Computed properties of Fe2Pt3Ni (C2/m)

This crystal was built from Fe2Pd3Ni (C2/m) by replacing Pd by Pt.

Structure relaxed by PBEsol in a DFT program. Relaxed separately: the machine-learned potential PET-OMat-S and r2SCAN.

Computing times, on virtual CPUs of a shared AMD EPYC server
Method | k-points | One run
PBEsol | 11×11×8 | 2.3 min on 2 CPUs
r2SCAN | 11×11×8 | 91 s on 2 CPUs
PET-OMat-S | n/a | under 1 s on 1 CPU
PBEsol+DMFT (w2dynamics) | 10×10×6 | not given
One run is the wall time to compute the 6-atom cell from scratch, at fixed geometry with those k-points, plus any analysis of its bands, orbitals and charges, which differs between methods. DMFT's k-points and times are for primitive cells, which can have fewer atoms, and one run covers its bands and all the iterations of its loop.

The density of states is a broadened average over interpolated bands, and can be 20% or more from the value at the Fermi level itself. Bulk Fe2Pt3Ni was computed with parallel spins. At its relaxed geometry under PBEsol, the lower of two antiparallel starts ends within 15 meV per magnetic atom, so the true order is left open.

The crystal is monoclinic (C2/m). Its primitive cell in JSON:
{"lattice_angstrom": [[4.1179, -1.9049, -0.007], [4.1179, 1.9049, -0.007], [-1.4538, 0.0, 5.0766]], "species": ["Fe", "Fe", "Ni", "Pt", "Pt", "Pt"], "fractional": [[0.3378, 0.3378, 0.6783], [0.6622, 0.6622, 0.3217], [0.0, 0.0, 0.0], [0.0, 0.0, 0.5], [0.3323, 0.3323, 0.1703], [0.6677, 0.6677, 0.8297]]}

At 0 K, PBEsol finds no imaginary vibration at the zone centre.

Property | PBEsol | PET-OMat-S | r2SCAN
Formation energy (eV/atom) | −0.183 | −0.215 | −0.310
Spin moment per atom (μB) | 1.28 | n/a | 1.47
Volume per atom (Å³) | 13.27 | 13.12 | 13.70
Bulk modulus (GPa) | 232 | 228 | n/a
Density of states at E_F (states/eV per atom) | 0.93 | n/a | 0.56
Shear modulus (GPa) | 101 | 116 | n/a

It has no band gap in PBEsol, and the states at the Fermi level are mainly Fe d, Pt d and Ni d. The force field EAM disagrees on the shear modulus, giving 54 GPa. The hybrid HSE06 in a DFT program has no result, as it relaxes the parent to another structure. Dynamical mean-field theory (PBEsol+DMFT in w2dynamics; U = 6.6 eV and J = 0.82 eV on Fe d; U = 8.5 eV and J = 0.93 eV on Ni d) describes the paramagnet at 600 K. Such results depend on U and J. The paramagnet is a bad metal, in which d electrons of Fe scatter too strongly to form quasiparticles, so it has no mass enhancement. It has unscreened d moments of up to 2.7 μB.